Relaxed structures: Sc3PdGa2

In Sc3PdGa2, a fraction x of the Ga atoms was replaced by Sn. Every composition used one cell of 12 atoms with 4 of these sites, and the atoms and the lattice relaxed.

Sc3PdGa2 (P4/mmm), relaxed in PBEsol (our DFT code):
{"group": "P4/mmm", "cell": {"a": 3.312, "c": 9.801}, "sites": [["Ga", "2h", 0.5, 0.5, 0.1696], ["Pd", "1d", 0.5, 0.5, 0.5], ["Sc", "1a", 0, 0, 0], ["Sc", "2g", 0, 0, 0.338]]}

Sc3PdGa2 (P4/mmm), relaxed in OFR2 (VASP):
{"group": "P4/mmm", "cell": {"a": 3.319, "c": 9.835}, "sites": [["Ga", "2h", 0.5, 0.5, 0.1696], ["Pd", "1d", 0.5, 0.5, 0.5], ["Sc", "1a", 0, 0, 0], ["Sc", "2g", 0, 0, 0.3378]]}

Sc3PdGa2 (P4/mmm), relaxed in r2SCAN+D3(BJ) (our DFT code):
{"group": "P4/mmm", "cell": {"a": 3.319, "c": 9.825}, "sites": [["Ga", "2h", 0.5, 0.5, 0.1694], ["Pd", "1d", 0.5, 0.5, 0.5], ["Sc", "1a", 0, 0, 0], ["Sc", "2g", 0, 0, 0.3376]]}

Sc3PdGa2 (P4/mmm), relaxed in HSE06 (our DFT code):
{"group": "P4/mmm", "cell": {"a": 3.345, "c": 9.933}, "sites": [["Ga", "2h", 0.5, 0.5, 0.1693], ["Pd", "1d", 0.5, 0.5, 0.5], ["Sc", "1a", 0, 0, 0], ["Sc", "2g", 0, 0, 0.3383]]}

Sc6Pd2Ga3Sn (I4mm), relaxed in PBEsol (our DFT code):
{"group": "I4mm", "cell": {"a": 4.594, "c": 21.188}, "sites": [["Ga", "2a", 0, 0, 0.411], ["Ga", "2a", 0, 0, 0.5851], ["Ga", "2a", 0, 0, 0.9105], ["Pd", "2a", 0, 0, 0.256], ["Pd", "2a", 0, 0, 0.7539], ["Sc", "4b", 0, 0.5, 0.1755], ["Sc", "4b", 0, 0.5, 0.3295], ["Sc", "4b", 0, 0.5, 0.4944], ["Sn", "2a", 0, 0, 0.0847]]}

Sc6Pd2Ga3Sn (I4mm), relaxed in r2SCAN+D3(BJ) (our DFT code):
{"group": "I4mm", "cell": {"a": 4.591, "c": 21.388}, "sites": [["Ga", "2a", 0, 0, 0.4109], ["Ga", "2a", 0, 0, 0.5851], ["Ga", "2a", 0, 0, 0.9107], ["Pd", "2a", 0, 0, 0.257], ["Pd", "2a", 0, 0, 0.753], ["Sc", "4b", 0, 0.5, 0.1756], ["Sc", "4b", 0, 0.5, 0.3296], ["Sc", "4b", 0, 0.5, 0.4942], ["Sn", "2a", 0, 0, 0.0847]]}

Sc6Pd2Ga3Sn (I4mm), relaxed in HSE06 (our DFT code):
{"group": "I4mm", "cell": {"a": 4.618, "c": 21.738}, "sites": [["Ga", "2a", 0, 0, 0.4106], ["Ga", "2a", 0, 0, 0.5851], ["Ga", "2a", 0, 0, 0.9113], ["Pd", "2a", 0, 0, 0.2603], ["Pd", "2a", 0, 0, 0.7489], ["Sc", "4b", 0, 0.5, 0.1763], ["Sc", "4b", 0, 0.5, 0.3288], ["Sc", "4b", 0, 0.5, 0.4944], ["Sn", "2a", 0, 0, 0.085]]}

Sc3PdGaSn (I4/mmm), relaxed in PBEsol (our DFT code):
{"group": "I4/mmm", "cell": {"a": 4.537, "c": 22.487}, "sites": [["Ga", "4e", 0, 0, 0.1616], ["Pd", "2a", 0, 0, 0], ["Pd", "2b", 0, 0, 0.5], ["Sc", "4d", 0, 0.5, 0.25], ["Sc", "8g", 0, 0.5, 0.0738], ["Sn", "4e", 0, 0, 0.3379]]}

Sc3PdGaSn (I4/mmm), relaxed in OFR2 (VASP):
{"group": "I4/mmm", "cell": {"a": 4.563, "c": 22.475}, "sites": [["Ga", "4e", 0, 0, 0.1616], ["Pd", "2a", 0, 0, 0], ["Pd", "2b", 0, 0, 0.5], ["Sc", "4d", 0, 0.5, 0.25], ["Sc", "8g", 0, 0.5, 0.0737], ["Sn", "4e", 0, 0, 0.338]]}

Sc3PdGaSn (I4/mmm), relaxed in r2SCAN+D3(BJ) (our DFT code):
{"group": "I4/mmm", "cell": {"a": 4.556, "c": 22.5}, "sites": [["Ga", "4e", 0, 0, 0.1616], ["Pd", "2a", 0, 0, 0], ["Pd", "2b", 0, 0, 0.5], ["Sc", "4d", 0, 0.5, 0.25], ["Sc", "8g", 0, 0.5, 0.0738], ["Sn", "4e", 0, 0, 0.338]]}

Sc3PdGaSn (I4/mmm), relaxed in HSE06 (our DFT code):
{"group": "I4/mmm", "cell": {"a": 4.615, "c": 22.568}, "sites": [["Ga", "4e", 0, 0, 0.1618], ["Pd", "2a", 0, 0, 0], ["Pd", "2b", 0, 0, 0.5], ["Sc", "4d", 0, 0.5, 0.25], ["Sc", "8g", 0, 0.5, 0.0732], ["Sn", "4e", 0, 0, 0.3382]]}

Sc6Pd2GaSn3 (I4mm), relaxed in PBEsol (our DFT code):
{"group": "I4mm", "cell": {"a": 4.57, "c": 22.89}, "sites": [["Ga", "2a", 0, 0, 0.9096], ["Pd", "2a", 0, 0, 0.2519], ["Pd", "2a", 0, 0, 0.7554], ["Sc", "4b", 0, 0.5, 0.1805], ["Sc", "4b", 0, 0.5, 0.324], ["Sc", "4b", 0, 0.5, 0.4944], ["Sn", "2a", 0, 0, 0.0876], ["Sn", "2a", 0, 0, 0.4097], ["Sn", "2a", 0, 0, 0.5879]]}

Sc6Pd2GaSn3 (I4mm), relaxed in r2SCAN+D3(BJ) (our DFT code):
{"group": "I4mm", "cell": {"a": 4.59, "c": 22.897}, "sites": [["Ga", "2a", 0, 0, 0.9095], ["Pd", "2a", 0, 0, 0.2512], ["Pd", "2a", 0, 0, 0.7562], ["Sc", "4b", 0, 0.5, 0.1804], ["Sc", "4b", 0, 0.5, 0.3241], ["Sc", "4b", 0, 0.5, 0.4943], ["Sn", "2a", 0, 0, 0.0876], ["Sn", "2a", 0, 0, 0.4097], ["Sn", "2a", 0, 0, 0.588]]}

Sc6Pd2GaSn3 (I4mm), relaxed in HSE06 (our DFT code):
{"group": "I4mm", "cell": {"a": 4.655, "c": 22.879}, "sites": [["Ga", "2a", 0, 0, 0.9097], ["Pd", "2a", 0, 0, 0.2458], ["Pd", "2a", 0, 0, 0.7609], ["Sc", "4b", 0, 0.5, 0.1804], ["Sc", "4b", 0, 0.5, 0.3237], ["Sc", "4b", 0, 0.5, 0.4948], ["Sn", "2a", 0, 0, 0.0876], ["Sn", "2a", 0, 0, 0.4098], ["Sn", "2a", 0, 0, 0.5883]]}

Sc3PdSn2 (P4/mmm), relaxed in r2SCAN (our DFT code):
{"group": "P4/mmm", "cell": {"a": 3.299, "c": 11.627}, "sites": [["Pd", "1d", 0.5, 0.5, 0.5], ["Sc", "1a", 0, 0, 0], ["Sc", "2g", 0, 0, 0.3595], ["Sn", "2h", 0.5, 0.5, 0.18]]}

Sc3PdSn2 (P4/mmm), relaxed in PBEsol (our DFT code):
{"group": "P4/mmm", "cell": {"a": 3.259, "c": 11.566}, "sites": [["Pd", "1d", 0.5, 0.5, 0.5], ["Sc", "1a", 0, 0, 0], ["Sc", "2g", 0, 0, 0.3592], ["Sn", "2h", 0.5, 0.5, 0.1797]]}

Sc3PdSn2 (P4/mmm), relaxed in r2SCAN+D3(BJ) (our DFT code):
{"group": "P4/mmm", "cell": {"a": 3.273, "c": 11.574}, "sites": [["Pd", "1d", 0.5, 0.5, 0.5], ["Sc", "1a", 0, 0, 0], ["Sc", "2g", 0, 0, 0.3591], ["Sn", "2h", 0.5, 0.5, 0.1799]]}

Sc3PdSn2 (P4/mmm), relaxed in HSE06 (our DFT code):
{"group": "P4/mmm", "cell": {"a": 3.321, "c": 11.53}, "sites": [["Pd", "1d", 0.5, 0.5, 0.5], ["Sc", "1a", 0, 0, 0], ["Sc", "2g", 0, 0, 0.3595], ["Sn", "2h", 0.5, 0.5, 0.18]]}
